Relaxed structures: Li4Fe4As3Bi

In Li4Fe4As3Bi, the spins of the Fe atoms were started parallel, alternating in sign from one plane of Fe to the next, or absent. Indices refer to the conventional cell of the ordered crystal (P4mm). The atoms, the lattice and the sizes of the moments relaxed in each state.

Li4Fe4As3Bi (P4mm), spins ferromagnetic, relaxed in PBEsol (GPAW):
{"group": "P4mm", "cell": {"a": 5.401, "c": 6.219}, "sites": [["As", "1a", 0, 0, 0.7156], ["As", "2c", 0, 0.5, 0.2761], ["Bi", "1b", 0.5, 0.5, 0.7555], ["Fe", "4d", 0.2427, 0.2427, 0.4898], ["Li", "1a", 0, 0, 0.1558], ["Li", "1b", 0.5, 0.5, 0.1986], ["Li", "2c", 0, 0.5, 0.8315]]}

Li4Fe4As3Bi (started in P4mm), spins alternating (100) planes, relaxed in PBEsol (GPAW):
{"group": "Pm", "cell": {"a": 5.452, "b": 5.307, "c": 6.332, "beta": 90.01}, "sites": [["As", "1a", 0.5, 0, 0.7301], ["As", "1a", 0, 0, 0.2794], ["As", "1b", 0.0001, 0.5, 0.7324], ["Bi", "1b", 0.4998, 0.5, 0.2392], ["Fe", "2c", 0.2433, 0.2443, 0.51], ["Fe", "2c", 0.7567, 0.2443, 0.51], ["Li", "1a", 0.0001, 0, 0.8454], ["Li", "1a", 0.5, 0, 0.1644], ["Li", "1b", 0.5001, 0.5, 0.8042], ["Li", "1b", 0.9998, 0.5, 0.165]]}

Li4Fe4As3Bi (P4mm), no spin, relaxed in PBEsol (GPAW):
{"group": "P4mm", "cell": {"a": 5.409, "c": 6.204}, "sites": [["As", "1a", 0, 0, 0.7143], ["As", "2c", 0, 0.5, 0.2772], ["Bi", "1b", 0.5, 0.5, 0.7549], ["Fe", "4d", 0.2429, 0.2429, 0.4899], ["Li", "1a", 0, 0, 0.1559], ["Li", "1b", 0.5, 0.5, 0.1991], ["Li", "2c", 0, 0.5, 0.831]]}
